Relaxed structures from a DFT study of interstitial P in LiTaO3 (R3c)

They can include metastable forms and reference structures, such as a clean host or a free molecule. Learned potentials proposed many of the starting structures, and made any amorphous part.

A periodic cell (Li16O48PTa16, charge -1), relaxed in HSE06:
81
Lattice="5.1374 -8.8982 0 -5.1374 -8.8982 0 -5.1374 -2.9661 -9.201" pbc="T T T"
Li -2.576 -7.386 -9.181
Li -0.072 -11.829 -9.145
Ta -5.225 -14.883 -8.506
Ta -7.681 -10.384 -8.498
Ta -5.114 -5.934 -8.499
Ta -2.604 -10.307 -8.428
P -3.857 -13.073 -7.91
O -4.107 -16.195 -7.588
O -6.957 -15.077 -7.636
O -4.163 -19.465 -7.492
O -1.584 -15.136 -7.526
O -6.719 -11.71 -7.5
O -1.476 -11.554 -7.505
O -7.053 -8.884 -7.514
O -1.878 -8.803 -7.508
O -4.165 -7.252 -7.501
O -4.55 -4.4 -7.492
O -4.169 -10.339 -7.393
Li -5.12 -17.776 -6.918
Li -2.597 -4.474 -6.902
Li -5.178 -8.826 -6.806
O -4.944 -13.851 -6.745
Li -2.003 -13.476 -6.727
Ta -2.586 -16.331 -6.22
Ta -5.13 -11.852 -6.245
Ta 0.036 -11.773 -6.155
Ta -2.578 -7.391 -6.198
O -3.595 -17.612 -5.223
O -3.087 -14.787 -5.224
O -0.981 -13.113 -5.203
O -5.771 -10.262 -5.229
O -0.66 -10.275 -5.204
O -3.554 -8.663 -5.176
O -6.08 -7.622 -5.227
O -0.925 -7.546 -5.224
O -3.184 -5.827 -5.24
O -3.528 -3.103 -5.151
O -3.546 -12.046 -5.137
Li -5.111 -14.665 -4.952
O -6.223 -12.948 -5.005
Li -7.673 -10.366 -4.58
Li -2.609 -10.36 -4.615
Li -0.006 -14.803 -4.543
Ta -2.584 -13.315 -3.889
Ta -5.196 -8.901 -3.911
Ta -0.019 -8.838 -3.885
Ta -2.57 -4.455 -3.87
O -1.661 -17.998 -2.893
O -1.58 -14.638 -2.92
O -4.211 -13.563 -2.918
O 0.882 -13.562 -2.927
O -1.939 -11.796 -2.932
O -4.16 -10.205 -2.933
O 0.969 -10.126 -2.886
O -1.645 -9.069 -2.894
O -4.527 -7.359 -2.931
O 0.646 -7.363 -2.88
O -1.606 -5.751 -2.86
O -1.964 -2.893 -2.864
Li -5.158 -11.869 -2.378
Li -2.545 -16.283 -2.251
Li 0.002 -11.873 -2.269
Li -2.618 -7.395 -2.281
Ta -0.015 -14.845 -1.604
Ta -2.624 -10.375 -1.622
Ta 2.547 -10.443 -1.583
Ta -0.006 -5.911 -1.598
O 1.498 -11.801 -0.798
O -3.617 -11.699 -0.654
O -1.011 -10.662 -0.66
O -1.05 -16.131 -0.641
O -0.673 -13.336 -0.625
O -3.217 -8.864 -0.606
O -1.003 -7.25 -0.627
O -3.514 -6.173 -0.616
O 1.628 -6.128 -0.609
O -0.642 -4.402 -0.628
O -0.979 -1.689 -0.567
O 1.889 -8.892 -0.507
Li -0.099 -8.953 -0.446
Li 2.524 -13.344 -0.014

A periodic cell (Li16O48PTa16, charge -2, net moment 1 μB), relaxed in HSE06:
81
Lattice="5.1374 -8.8982 0 -5.1374 -8.8982 0 -5.1374 -2.9661 -9.201" pbc="T T T"
Li -5.172 -11.815 -9.154
Li -0.029 -11.788 -9.088
Ta -5.145 -14.836 -8.475
Ta -7.773 -10.371 -8.458
Ta -2.493 -10.41 -8.532
Ta -5.18 -5.966 -8.489
O -6.627 -11.709 -7.598
O -1.903 -8.832 -7.563
O -4.167 -16.161 -7.518
O -1.666 -15.067 -7.516
O -6.783 -15.033 -7.544
O -4.466 -13.314 -7.541
O -1.511 -11.652 -7.512
O -4.166 -10.594 -7.543
O -7.082 -8.887 -7.476
O -4.17 -7.262 -7.49
O -4.188 -19.58 -7.396
O -4.551 -4.505 -7.423
Li -5.131 -17.883 -6.963
Li -7.665 -13.301 -6.892
Li -2.539 -13.292 -6.896
Li -5.151 -8.947 -6.926
Ta -2.616 -16.322 -6.203
Ta -5.118 -11.848 -6.228
Ta -2.537 -7.462 -6.228
Ta 0.088 -11.947 -6.029
O -1.23 -13.307 -5.397
O -3.204 -3.13 -5.445
O -6.053 -13.183 -5.258
O -5.736 -10.299 -5.253
O -3.073 -5.914 -5.277
O -3.571 -17.657 -5.222
O -3.294 -14.852 -5.197
O -3.521 -12.069 -5.222
O -0.627 -10.383 -5.177
O -3.548 -8.723 -5.212
O -0.905 -7.67 -5.246
O -6.085 -7.612 -5.244
Li -5.051 -5.991 -5.143
Li -7.641 -10.394 -4.651
Li -2.568 -10.438 -4.556
Li -0.042 -5.938 -4.573
Ta -2.606 -13.401 -3.877
Ta -5.15 -8.861 -3.912
Ta -0.005 -8.892 -3.894
Ta -2.48 -4.45 -3.927
P 0.348 -12.975 -3.588
O -1.404 -5.874 -3.074
O -4.492 -7.336 -2.957
O -1.855 -2.848 -2.976
O -1.625 -17.967 -2.93
O -4.255 -13.543 -2.936
O -2.117 -11.805 -2.922
O -4.184 -10.155 -2.892
O 1.035 -10.132 -2.887
O -1.635 -9.133 -2.902
O 0.665 -7.417 -2.895
O -1.791 -14.744 -2.814
Li -5.119 -11.874 -2.325
Li -2.537 -7.343 -2.32
Li 2.539 -7.463 -2.201
O -3.454 -4.849 -2.188
Li -0.098 -11.442 -2.013
Ta -0.006 -14.732 -1.748
Ta -2.647 -10.371 -1.565
Ta 2.61 -10.385 -1.624
Ta -0.024 -5.948 -1.62
O -1.052 -16.093 -0.663
O -1.101 -7.214 -0.667
O -0.683 -4.409 -0.654
O -0.623 -13.259 -0.629
O -3.604 -11.721 -0.603
O 1.54 -11.601 -0.622
O -0.986 -10.571 -0.603
O -3.27 -8.914 -0.553
O 1.969 -8.845 -0.643
O 1.57 -6.14 -0.596
O -0.927 -1.682 -0.588
O -3.724 -6.321 -0.399
Li -2.702 -4.528 -0.416
Li -2.553 -13.385 -0.056

A periodic cell (Li16O48PTa16, charge -3), relaxed in HSE06:
81
Lattice="5.1374 -8.8982 0 -5.1374 -8.8982 0 -5.1374 -2.9661 -9.201" pbc="T T T"
Li -7.579 -7.414 -9.152
Ta -5.151 -14.758 -8.525
Ta -2.586 -10.422 -8.492
Ta -5.089 -5.905 -8.485
Ta -7.775 -10.302 -8.32
O -4.497 -19.845 -8.003
Li -5.081 -17.727 -7.852
O -6.907 -8.646 -7.687
O -1.59 -15.036 -7.563
O -1.879 -8.865 -7.553
O -4.115 -16.009 -7.542
O -6.748 -15.012 -7.506
O -4.5 -13.249 -7.549
O -6.734 -11.689 -7.47
O -4.231 -10.564 -7.52
O -4.065 -7.249 -7.549
O -1.668 -11.679 -7.423
O -4.502 -4.502 -7.389
Li -5.12 -8.839 -6.974
Li -2.484 -13.388 -6.949
Li -2.6 -4.457 -6.809
Ta -2.59 -16.329 -6.199
Ta -5.128 -11.867 -6.197
Ta 0.077 -11.67 -6.239
Ta -2.504 -7.464 -6.213
P -3.45 -18.568 -5.976
O -3.077 -14.509 -5.495
O -6.104 -13.189 -5.2
O -0.931 -13.078 -5.195
O -3.537 -11.987 -5.153
O -5.699 -10.348 -5.187
O -3.55 -8.729 -5.239
O -6.01 -7.606 -5.241
O -0.929 -7.627 -5.188
O -3.152 -5.967 -5.195
O -3.506 -3.372 -5.18
O -0.838 -10.444 -5.077
Li -5.119 -5.837 -4.886
Li -4.877 -14.905 -4.648
O -3.539 -16.559 -4.455
Li -2.616 -10.346 -4.502
Li -2.272 -1.728 -4.298
Ta -2.501 -13.329 -4.017
Ta 0.129 -8.941 -4.045
Ta -5.119 -8.855 -3.924
Ta -2.55 -4.518 -3.879
O -1.531 -14.67 -2.99
O -4.161 -13.77 -3.007
O -1.619 -9.188 -2.988
O -1.585 -18.045 -2.921
O 0.959 -13.561 -2.865
O -1.955 -11.876 -2.877
O -4.127 -10.184 -2.926
O 1.087 -10.239 -2.93
O -1.612 -5.813 -2.853
O -1.884 -2.974 -2.897
O -4.461 -7.402 -2.847
Li -2.713 -16.322 -2.711
O 0.356 -7.627 -2.516
Li -0.005 -11.834 -2.411
Li 0.088 -3.073 -2.255
Li -2.438 -7.519 -2.202
Ta -2.522 -10.322 -1.661
Ta -0.042 -14.822 -1.637
Ta 2.587 -10.401 -1.569
Ta -0.007 -5.991 -1.572
O -1.071 -16.111 -0.66
O -0.87 -10.564 -0.662
O -3.065 -8.803 -0.685
O -0.569 -4.332 -0.697
O -0.657 -13.311 -0.588
O 1.599 -11.706 -0.621
O -3.543 -11.639 -0.628
O 1.946 -8.899 -0.581
O 1.607 -6.138 -0.552
O -0.903 -1.641 -0.606
O -1.116 -7.119 -0.456
Li -5.051 -8.839 -0.352
O -3.669 -6.099 -0.431
Li -0.076 -8.784 -0.156
Li 2.515 -4.435 -0.033

A periodic cell (Li16O48PTa16, charge +2, net moment 1 μB), relaxed in HSE06:
81
Lattice="5.1374 -8.8982 0 -5.1374 -8.8982 0 -5.1374 -2.9661 -9.201" pbc="T T T"
Li -2.575 -16.356 -9.124
Li -5.16 -11.838 -9.131
Li -5.098 -2.96 -9.122
Ta -7.709 -10.389 -8.577
Ta -5.168 -14.856 -8.442
Ta -2.576 -10.355 -8.436
Ta -5.108 -5.939 -8.439
O -4.152 -16.119 -7.475
O -1.628 -15.054 -7.498
O -6.818 -15.007 -7.466
O -4.517 -13.3 -7.509
O -1.556 -11.684 -7.498
O -4.179 -10.59 -7.478
O -1.875 -8.836 -7.472
O -4.149 -7.307 -7.46
O -4.499 -4.433 -7.472
O -4.134 -19.527 -7.438
O -6.712 -11.616 -7.436
O -7.137 -8.901 -7.439
Li -5.058 -17.821 -6.916
Li -7.723 -13.273 -6.913
Li -5.198 -8.962 -6.932
Li -2.567 -13.351 -6.837
Ta -2.578 -7.422 -6.254
Ta -2.56 -16.267 -6.16
Ta -5.099 -11.906 -6.162
Ta -0.045 -11.888 -6.157
Li -7.692 -10.361 -5.997
O -3.672 -17.519 -5.244
O -3.205 -14.753 -5.193
O -1.031 -13.195 -5.186
O -6.156 -13.14 -5.156
O -3.474 -12.09 -5.186
O -5.632 -10.307 -5.245
O -0.594 -10.342 -5.169
O -3.489 -8.742 -5.153
O -6.099 -7.66 -5.151
O -0.971 -7.551 -5.157
O -3.247 -5.956 -5.16
O -3.546 -3.314 -5.226
Li -2.505 -10.45 -4.55
Li -0.081 -14.854 -4.548
Li -5.113 -14.754 -4.548
Ta -2.572 -13.353 -3.856
Ta -4.974 -8.901 -3.941
Ta -0.095 -8.757 -3.94
Ta -2.651 -4.601 -3.937
P 2.56 -10.388 -3.763
O 1.133 -10.18 -2.953
O -1.684 -18.164 -2.937
O -1.578 -14.672 -2.879
O 0.912 -13.576 -2.878
O -4.215 -13.547 -2.883
O -1.921 -11.82 -2.889
O -4.122 -10.22 -2.87
O -1.612 -9.125 -2.879
O -4.532 -7.394 -2.88
O 0.633 -7.352 -2.885
O -1.571 -5.732 -2.872
O -2.038 -2.817 -2.939
Li 0.012 -11.888 -2.257
Li -2.57 -7.421 -2.292
Li 2.542 -7.421 -2.252
Li 0.004 -2.949 -2.245
Ta -0.046 -14.841 -1.552
Ta -2.542 -10.429 -1.551
Ta 0.022 -5.896 -1.548
Ta 2.565 -10.381 -1.124
O -1.019 -16.17 -0.596
O -0.667 -13.321 -0.569
O 1.517 -11.827 -0.568
O -3.528 -11.719 -0.558
O -0.902 -10.593 -0.597
O -3.188 -8.871 -0.6
O 1.846 -8.736 -0.585
O -0.996 -7.225 -0.593
O -3.523 -6.149 -0.591
O 1.638 -6.105 -0.559
O -0.644 -4.38 -0.601
O -0.787 -1.675 -0.548
Li -2.567 -13.355 -0.054

A periodic cell (Li16O48PTa16, charge +5), relaxed in DD-RSH-CAM:
81
Lattice="5.1374 -8.8982 0 -5.1374 -8.8982 0 -5.1374 -2.9661 -9.201" pbc="T T T"
Ta -7.631 -10.327 -8.536
Ta -2.657 -10.343 -8.535
Ta -5.13 -6.029 -8.538
Ta -5.14 -14.831 -8.35
O -4.229 -19.396 -7.528
O -1.554 -15.054 -7.484
O -1.639 -11.759 -7.529
O -6.735 -11.615 -7.482
O -4.228 -10.621 -7.511
O -1.985 -8.919 -7.491
O -7.078 -8.825 -7.512
O -4.102 -7.253 -7.513
O -4.41 -4.439 -7.528
O -4.098 -16.095 -7.411
O -6.754 -15.097 -7.414
O -4.558 -13.297 -7.414
Li -5.179 -17.671 -7.063
Li -7.581 -13.376 -7.052
Li -2.654 -13.446 -7.062
Li -5.138 -8.899 -6.849
Ta 0.001 -11.867 -6.649
Ta -2.51 -16.378 -6.173
Ta -5.119 -11.786 -6.172
Ta -2.653 -7.438 -6.173
O -3.061 -14.723 -5.228
O -6.268 -13.091 -5.227
O -5.755 -10.307 -5.185
O -3.603 -8.73 -5.182
O -0.946 -7.781 -5.227
O -6.051 -7.651 -5.18
O -3.553 -17.6 -5.138
O -3.54 -12.075 -5.129
O -3.189 -5.916 -5.144
O -0.775 -12.985 -5.008
O 1.355 -11.971 -5.009
O -0.587 -10.635 -5.005
Li -5.136 -14.83 -4.86
Li -7.663 -10.351 -4.622
Li -2.62 -10.363 -4.623
Li -5.128 -5.982 -4.627
P -0.003 -11.863 -3.981
Ta -2.614 -13.418 -3.914
Ta -0.038 -8.826 -3.914
Ta -2.491 -4.453 -3.913
Ta -5.142 -8.896 -3.849
O 0.731 -13.123 -3.071
O -1.456 -11.87 -3.068
O 0.723 -10.601 -3.067
O -1.648 -18.086 -2.89
O -1.577 -14.63 -2.873
O -4.168 -13.555 -2.878
O -4.061 -10.175 -2.888
O -1.608 -9.12 -2.878
O 0.618 -7.41 -2.882
O -4.563 -7.317 -2.896
O -1.594 -5.728 -2.879
O -1.955 -2.939 -2.888
Li -5.079 -11.825 -2.351
Li 2.569 -7.486 -2.336
Li -2.631 -7.381 -2.34
Li 0.002 -11.864 -1.69
Ta -0.001 -5.934 -1.607
Ta -0.086 -14.839 -1.533
Ta 2.612 -10.454 -1.532
Ta -2.531 -10.309 -1.532
O -3.555 -11.679 -0.664
O 1.938 -8.877 -0.671
O -3.522 -6.14 -0.66
O -1.023 -16.128 -0.598
Li -5.137 -8.903 -0.632
O -3.176 -8.851 -0.595
O -1.006 -7.218 -0.604
O 1.611 -6.161 -0.601
O -0.612 -4.421 -0.605
O -0.941 -1.722 -0.594
O -0.591 -13.302 -0.529
O 1.545 -11.664 -0.528
O -0.948 -10.628 -0.525
Li -2.54 -13.315 -0.008
Li 2.524 -13.341 -0.011
Li 0.014 -8.937 -0.014

A periodic cell (Li16O48PTa16, charge +4, net moment 1 μB), relaxed in DD-RSH-CAM:
81
Lattice="5.1374 -8.8982 0 -5.1374 -8.8982 0 -5.1374 -2.9661 -9.201" pbc="T T T"
Li -5.098 -20.708 -9.124
Li -5.207 -11.865 -9.122
Li -7.673 -7.481 -9.121
Ta -7.709 -10.387 -8.614
Ta -5.172 -14.875 -8.404
Ta -2.586 -10.338 -8.404
Ta -5.091 -5.946 -8.403
O -1.609 -15.089 -7.466
O -6.814 -15.032 -7.45
O -4.56 -13.309 -7.468
O -1.544 -11.647 -7.465
O -1.905 -8.833 -7.451
O -4.128 -19.547 -7.449
O -4.158 -16.127 -7.419
O -6.696 -11.598 -7.448
O -4.181 -10.584 -7.422
O -7.159 -8.898 -7.448
O -4.129 -7.283 -7.449
O -4.506 -4.433 -7.429
Li -5.075 -17.856 -6.995
Li -7.692 -13.27 -7.003
Li -5.217 -8.928 -7.002
Li -2.571 -13.351 -6.796
Ta -2.568 -7.42 -6.25
Ta -2.531 -16.291 -6.152
Ta -5.131 -11.912 -6.156
Ta -0.042 -11.852 -6.154
Li -7.704 -10.379 -6.113
O -3.167 -14.79 -5.17
O -6.195 -13.153 -5.177
O -1.019 -13.145 -5.165
O -3.523 -12.106 -5.164
O -0.583 -10.301 -5.185
O -3.509 -8.754 -5.162
O -6.058 -7.683 -5.178
O -0.945 -7.564 -5.159
O -3.253 -5.934 -5.164
O -3.512 -17.67 -5.127
O -5.839 -10.366 -5.131
O -3.496 -3.116 -5.128
Li -0.105 -14.847 -4.555
Li -5.095 -14.734 -4.555
Li -2.499 -10.471 -4.561
Ta -2.571 -13.352 -3.856
Ta -4.961 -8.898 -3.949
Ta -0.095 -8.75 -3.946
Ta -2.654 -4.608 -3.949
P 2.568 -10.38 -3.83
O -1.757 -18.177 -2.998
O 1.208 -10.23 -2.996
O -2.022 -2.737 -2.997
O -1.555 -14.639 -2.871
O -4.197 -13.58 -2.874
O 0.932 -13.583 -2.869
O -1.958 -11.82 -2.879
O -4.118 -10.199 -2.867
O -1.567 -9.156 -2.866
O -4.578 -7.413 -2.868
O 0.619 -7.362 -2.874
O -1.562 -5.683 -2.868
Li -5.063 -11.867 -2.29
Li -0.04 -11.935 -2.295
Li -2.57 -7.42 -2.289
Li 2.531 -7.35 -2.29
Ta -0.049 -14.841 -1.548
Ta -2.537 -10.429 -1.547
Ta 0.018 -5.888 -1.547
Ta 2.569 -10.385 -1.205
O -1.056 -16.139 -0.582
O -0.617 -13.311 -0.552
O -0.911 -10.641 -0.578
O -3.176 -8.868 -0.609
O -1.006 -7.215 -0.602
O -3.525 -6.16 -0.6
O -0.605 -4.362 -0.587
O -3.572 -11.677 -0.546
O 1.594 -11.744 -0.486
O 1.878 -8.857 -0.494
O 1.621 -6.156 -0.546
O -0.901 -1.647 -0.491
Li -2.569 -13.351 -0.129

A periodic cell (Li16O48PTa16, charge +3), relaxed in DD-RSH-CAM:
81
Lattice="5.1374 -8.8982 0 -5.1374 -8.8982 0 -5.1374 -2.9661 -9.201" pbc="T T T"
Li -5.176 -11.85 -9.116
Li 0.036 -11.844 -9.12
Li -7.701 -7.464 -9.116
Ta -7.71 -10.388 -8.582
Ta -5.187 -14.855 -8.417
Ta -2.563 -10.338 -8.418
Ta -5.101 -5.966 -8.415
O -4.145 -16.1 -7.473
O -1.621 -15.072 -7.489
O -4.542 -13.303 -7.493
O -1.549 -11.664 -7.488
O -4.166 -10.608 -7.479
O -1.886 -8.837 -7.45
O -4.532 -4.435 -7.483
O -4.127 -19.545 -7.429
O -6.821 -15.014 -7.448
O -6.7 -11.598 -7.429
O -7.157 -8.898 -7.431
O -4.142 -7.3 -7.447
Li -5.213 -8.982 -6.958
Li -5.03 -17.825 -6.94
Li -7.738 -13.246 -6.946
Li -2.57 -13.348 -6.796
Ta -2.554 -16.267 -6.153
Ta -5.102 -11.905 -6.157
Ta -0.048 -11.883 -6.155
Ta -2.569 -7.423 -6.248
Li -7.688 -10.356 -6.055
O -3.684 -17.499 -5.237
O -3.185 -14.755 -5.183
O -1.043 -13.175 -5.18
O -3.487 -12.106 -5.176
O -5.607 -10.298 -5.245
O -3.558 -3.348 -5.229
O -6.173 -13.119 -5.141
O -0.565 -10.339 -5.148
O -3.475 -8.73 -5.134
O -6.102 -7.678 -5.14
O -0.981 -7.55 -5.135
O -3.249 -5.975 -5.14
Li -0.106 -14.851 -4.542
Li -5.1 -14.732 -4.543
Li -2.494 -10.467 -4.547
Ta -2.573 -13.351 -3.853
Ta -4.958 -8.893 -3.947
Ta -0.102 -8.749 -3.943
Ta -2.652 -4.62 -3.946
P 2.567 -10.388 -3.839
O -1.707 -18.204 -2.962
O 1.203 -10.179 -2.958
O -2.066 -2.772 -2.956
O -1.555 -14.641 -2.871
O -4.201 -13.579 -2.874
O 0.936 -13.578 -2.857
O -1.956 -11.817 -2.879
O -4.126 -10.197 -2.855
O -1.596 -9.148 -2.867
O -4.554 -7.389 -2.871
O 0.622 -7.37 -2.861
O -1.555 -5.716 -2.867
Li -5.092 -11.87 -2.276
Li -0.028 -11.91 -2.28
Li -2.569 -7.422 -2.29
Li 2.547 -7.371 -2.275
Ta -0.037 -14.837 -1.55
Ta -2.549 -10.421 -1.549
Ta 0.017 -5.903 -1.548
Ta 2.569 -10.386 -1.227
O -1.039 -16.148 -0.595
O -0.628 -13.306 -0.563
O -3.569 -11.69 -0.555
O -0.916 -10.623 -0.588
O -3.178 -8.87 -0.591
O -1.003 -7.215 -0.584
O -3.528 -6.159 -0.581
O 1.632 -6.149 -0.556
O -0.617 -4.375 -0.596
O 1.57 -11.733 -0.51
O 1.898 -8.843 -0.518
O -0.897 -1.673 -0.515
Li -2.568 -13.351 -0.123

A periodic cell (Li16O48PTa16, charge +2, net moment 1 μB), relaxed in DD-RSH-CAM:
81
Lattice="5.1374 -8.8982 0 -5.1374 -8.8982 0 -5.1374 -2.9661 -9.201" pbc="T T T"
Li -2.591 -16.348 -9.194
Li -5.129 -3.014 -9.199
Ta -5.101 -14.807 -8.504
Ta -7.679 -10.36 -8.502
Ta -2.559 -10.425 -8.45
Ta -5.154 -5.922 -8.474
O -6.742 -15.083 -7.579
O -4.201 -19.439 -7.504
O -4.119 -16.093 -7.485
O -4.512 -13.273 -7.527
O -6.699 -11.647 -7.481
O -4.192 -10.57 -7.478
O -1.898 -8.869 -7.525
O -7.136 -8.814 -7.549
O -4.536 -4.35 -7.519
O -1.576 -15.006 -7.382
O -1.551 -11.66 -7.447
O -4.127 -7.172 -7.437
Li -7.709 -13.403 -7.013
Li -5.19 -8.921 -6.981
Li -2.589 -13.328 -6.86
Li -5.079 -17.779 -6.838
Ta -2.617 -16.301 -6.158
Ta -5.102 -11.808 -6.214
Ta 0.163 -11.758 -6.229
Ta -2.395 -7.457 -6.231
Li -4.77 -6.848 -5.748
O -2.939 -5.862 -5.284
O -3.584 -17.583 -5.166
O -6.007 -13.191 -5.167
O -3.517 -12.078 -5.176
O -5.711 -10.374 -5.166
O -0.564 -10.291 -5.192
O -3.595 -8.56 -5.193
O -6.152 -7.832 -5.242
O -0.843 -7.647 -5.213
O -3.359 -3.083 -5.239
O -3.137 -14.747 -5.135
O -1.097 -12.862 -4.958
Li -2.52 -19.195 -4.577
P -0.02 -13.965 -4.586
Li -2.526 -10.366 -4.565
Li 0.068 -6.04 -4.576
Ta -2.334 -4.412 -3.983
Ta -5.141 -8.905 -3.846
Ta -0.001 -8.918 -3.836
Ta -2.784 -13.293 -3.746
O 0.761 -13.502 -3.264
O -1.635 -18.026 -2.887
O -4.125 -10.171 -2.874
O 1.01 -10.181 -2.853
O -1.641 -9.117 -2.896
O -4.568 -7.349 -2.889
O 0.578 -7.319 -2.893
O -1.954 -2.922 -2.882
O -1.661 -14.55 -2.799
O -4.358 -13.492 -2.818
O -2.033 -11.808 -2.82
O -1.626 -5.715 -2.836
Li -2.625 -7.392 -2.351
Li 2.509 -7.421 -2.333
Li -0.081 -11.808 -2.232
Li -0.041 -2.879 -2.189
Ta 2.567 -10.376 -1.567
Ta -0.066 -14.901 -1.54
Ta -2.583 -10.356 -1.538
Ta -0.017 -5.947 -1.507
O -0.544 -13.277 -0.663
O -3.526 -6.147 -0.653
O -1.011 -16.151 -0.576
O 1.581 -11.689 -0.604
O -3.591 -11.648 -0.56
O -0.931 -10.589 -0.604
O -3.21 -8.829 -0.577
O 1.967 -8.848 -0.574
O -1.008 -7.255 -0.566
O 1.608 -6.154 -0.568
O -0.94 -1.719 -0.599
O -0.635 -4.421 -0.518
Li -2.536 -13.315 -0.038
Li 0.006 -8.929 -0.014

A periodic cell (Li16O48PTa16, charge +1), relaxed in DD-RSH-CAM:
81
Lattice="5.1374 -8.8982 0 -5.1374 -8.8982 0 -5.1374 -2.9661 -9.201" pbc="T T T"
Li -0.081 -11.843 -9.164
Li -2.642 -7.411 -9.186
Ta -5.204 -14.909 -8.626
Ta -5.11 -5.893 -8.477
Ta -7.715 -10.374 -8.449
Ta -2.564 -10.308 -8.379
P -3.554 -13.231 -8.149
O -4.152 -16.037 -7.482
O -6.813 -15.09 -7.47
O -5.021 -13.182 -7.458
O -1.456 -11.559 -7.482
O -7.116 -8.79 -7.52
O -1.923 -8.848 -7.452
O -4.106 -7.237 -7.519
O -4.53 -4.38 -7.474
O -4.206 -19.424 -7.449
O -1.518 -15.114 -7.442
O -6.821 -11.527 -7.314
O -4.165 -10.554 -7.336
Li -7.626 -13.323 -6.96
Li -5.113 -17.74 -6.878
Li -5.15 -8.816 -6.914
Li -2.018 -13.503 -6.585
Ta -2.551 -16.303 -6.193
Ta -2.604 -7.382 -6.195
Ta 0.055 -11.775 -6.139
Ta -5.202 -11.713 -6.056
Li -5.124 -14.767 -5.305
O -3.147 -14.701 -5.277
O -3.612 -17.545 -5.2
O -6.176 -13.143 -5.172
O -0.994 -13.068 -5.153
O -0.623 -10.291 -5.151
O -3.621 -8.676 -5.176
O -0.958 -7.59 -5.179
O -3.226 -5.872 -5.197
O -3.61 -12.042 -5.082
O -5.883 -10.254 -5.117
O -6.111 -7.609 -5.142
O -3.511 -3.144 -5.121
Li -2.65 -19.213 -4.693
Li -2.591 -10.367 -4.599
Li -0.049 -14.751 -4.529
Ta -2.601 -13.323 -3.852
Ta -0.027 -8.818 -3.899
Ta -2.579 -4.541 -3.912
Ta -5.164 -8.846 -3.837
O -1.837 -2.96 -2.959
O -1.569 -14.642 -2.936
O 0.921 -13.632 -2.94
O -1.981 -11.791 -2.912
O -4.141 -10.163 -2.883
O 1.032 -10.124 -2.904
O -4.52 -7.368 -2.854
O -1.641 -17.99 -2.812
O -4.165 -13.591 -2.817
O -1.598 -9.074 -2.826
O 0.633 -7.442 -2.755
O -1.592 -5.747 -2.839
Li -2.542 -16.242 -2.35
Li 0.013 -11.872 -2.43
Li -5.051 -11.903 -2.294
Li -2.587 -7.385 -2.21
Ta 2.606 -10.605 -1.764
Ta -0.033 -14.853 -1.575
Ta -2.605 -10.363 -1.591
Ta -0.027 -5.912 -1.565
O 1.524 -11.91 -0.956
Li -0.103 -8.877 -0.942
O -0.946 -10.622 -0.676
O -1.127 -16.155 -0.632
O -0.735 -13.35 -0.641
O -3.592 -11.665 -0.605
O -3.191 -8.859 -0.551
O -1.068 -7.213 -0.596
O -3.589 -6.15 -0.57
O -0.595 -4.4 -0.582
O -1.019 -1.741 -0.558
O 1.577 -6.253 -0.53
O 1.699 -9.226 -0.216
Li -2.565 -4.495 -0.036

A periodic cell (Li16O48PTa16, net moment 1 μB), relaxed in DD-RSH-CAM:
81
Lattice="5.1374 -8.8982 0 -5.1374 -8.8982 0 -5.1374 -2.9661 -9.201" pbc="T T T"
Li -0.068 -11.826 -9.15
Ta -5.219 -14.961 -8.553
Ta -7.661 -10.399 -8.469
Ta -5.135 -5.914 -8.468
Ta -2.593 -10.283 -8.39
P -3.978 -12.95 -8.078
O -4.099 -16.159 -7.568
O -6.927 -15.148 -7.647
O -4.159 -19.491 -7.477
O -1.612 -15.065 -7.49
O -1.503 -11.584 -7.482
O -7.08 -8.848 -7.515
O -1.869 -8.826 -7.464
O -4.172 -7.223 -7.467
O -4.538 -4.393 -7.479
O -6.702 -11.655 -7.439
O -4.14 -10.309 -7.332
Li -7.675 -13.378 -6.973
Li -5.088 -17.795 -6.922
O -5.018 -13.747 -6.904
Li -5.189 -8.809 -6.821
Li -2.167 -13.397 -6.65
Ta -2.56 -16.308 -6.202
Ta -5.106 -11.797 -6.182
Ta 0.042 -11.799 -6.155
Ta -2.587 -7.394 -6.195
O -3.596 -17.58 -5.211
O -3.129 -14.765 -5.233
O -1.001 -13.114 -5.196
O -3.521 -12.077 -5.155
O -5.768 -10.255 -5.193
O -0.629 -10.286 -5.188
O -3.563 -8.643 -5.151
O -6.089 -7.627 -5.203
O -0.934 -7.555 -5.204
O -3.138 -5.822 -5.24
Li -5.124 -14.648 -5.074
O -3.542 -3.126 -5.123
O -6.186 -12.949 -4.999
Li -0.002 -14.788 -4.553
Li -7.686 -10.364 -4.62
Li -2.594 -10.373 -4.616
Ta -2.572 -13.339 -3.853
Ta -5.183 -8.895 -3.875
Ta -0.018 -8.827 -3.92
Ta -2.564 -4.472 -3.88
O -1.648 -18.003 -2.859
O -1.565 -14.649 -2.925
O -4.186 -13.58 -2.876
O 0.908 -13.602 -2.919
O -1.966 -11.807 -2.915
O -4.139 -10.186 -2.918
O -4.526 -7.368 -2.907
O -1.949 -2.902 -2.876
O 0.98 -10.094 -2.847
O -1.592 -9.089 -2.838
O 0.621 -7.414 -2.801
O -1.588 -5.729 -2.843
Li -2.541 -16.267 -2.275
Li -5.128 -11.876 -2.346
Li 0.009 -11.888 -2.332
Li -2.59 -7.391 -2.264
Ta 0 -14.878 -1.59
Ta 2.569 -10.503 -1.628
Ta -2.623 -10.381 -1.593
Ta -0.009 -5.903 -1.582
Li -0.09 -8.916 -1.076
O 1.52 -11.829 -0.809
O -0.996 -10.671 -0.656
O -1.083 -16.14 -0.633
O -0.682 -13.36 -0.648
O -3.632 -11.674 -0.622
O -3.186 -8.868 -0.576
O -1.028 -7.23 -0.624
O -3.538 -6.193 -0.591
O 1.616 -6.17 -0.576
O -0.62 -4.401 -0.589
O -0.995 -1.701 -0.555
O 1.803 -9.012 -0.382
Li 2.538 -13.384 -0.016
Li 2.54 -4.411 -0.003
